Trigonal Pt2CuZn from first principles

The starting structure is a calculated one from the Alexandria database (agm003164898).

Structure relaxed by r2SCAN in our DFT code. Also run on that structure: the hybrid HSE06 (our DFT code) and r2SCAN+SOC (our DFT code). Relaxed separately: PBEsol (our DFT code).

Computing times, on virtual CPUs of a shared Intel Xeon server
Method | k-points | One run
r2SCAN (our DFT code) | 15×15×15 | 95 s on 2 CPUs
r2SCAN (VASP) | 15×15×15 | not given
PBEsol (our DFT code) | 15×15×15 | 42 s on 2 CPUs
r2SCAN+SOC (our DFT code) | 15×15×15 | 3.5 min on 2 CPUs
v2-sregTM (VASP) | 15×15×15 | not given
HSE06 (our DFT code) | 14×14×14 | 58 s on 16 CPUs
One run is the wall time to compute the 4-atom cell from scratch, at fixed geometry with those k-points, plus any analysis of its bands, orbitals and charges, which differs between methods.

The Fermi velocity is from interpolated bands, which at times puts it 10 to 20% too low. HSE06 tends to make a metal's bands too wide and its moments too large, so a GGA is often nearer to measurement. The density of states is a broadened average over interpolated bands, and can be 20% or more from the value at the Fermi level itself.

{"space_group": "R-3m (No. 166, hexagonal axes)", "abc_angstrom": [2.79, 2.79, 25.016], "angles": [90, 90, 120], "sites": [["Cu", "3a", 0, 0, 0], ["Zn", "3b", 0, 0, 0.5], ["Pt", "6c", 0, 0, 0.2495]]}

Formation energy (eV/atom): r2SCAN gives −0.317, PBEsol gives −0.279
Volume per atom (Å³): r2SCAN gives 14.05, PBEsol gives 13.82
Bulk modulus (GPa): PBEsol gives 213
Density of states at E_F (states/eV per atom): r2SCAN gives 0.45, HSE06 gives 0.38, PBEsol gives 0.47, r2SCAN+SOC gives 0.47
Shear modulus (GPa): PBEsol gives 72
Debye temperature from elasticity (K): PBEsol gives 299
Highest phonon at Γ (cm⁻¹): PBEsol gives 241
Mean Fermi velocity (10⁵ m/s): r2SCAN gives 7.4, HSE06 gives 8.8, PBEsol gives 7.1, r2SCAN+SOC gives 6.8

It has no band gap in r2SCAN, and the states at the Fermi level are mainly Pt d. It has none in HSE06 either.

At 0 K, PBEsol finds no imaginary vibration at the zone centre.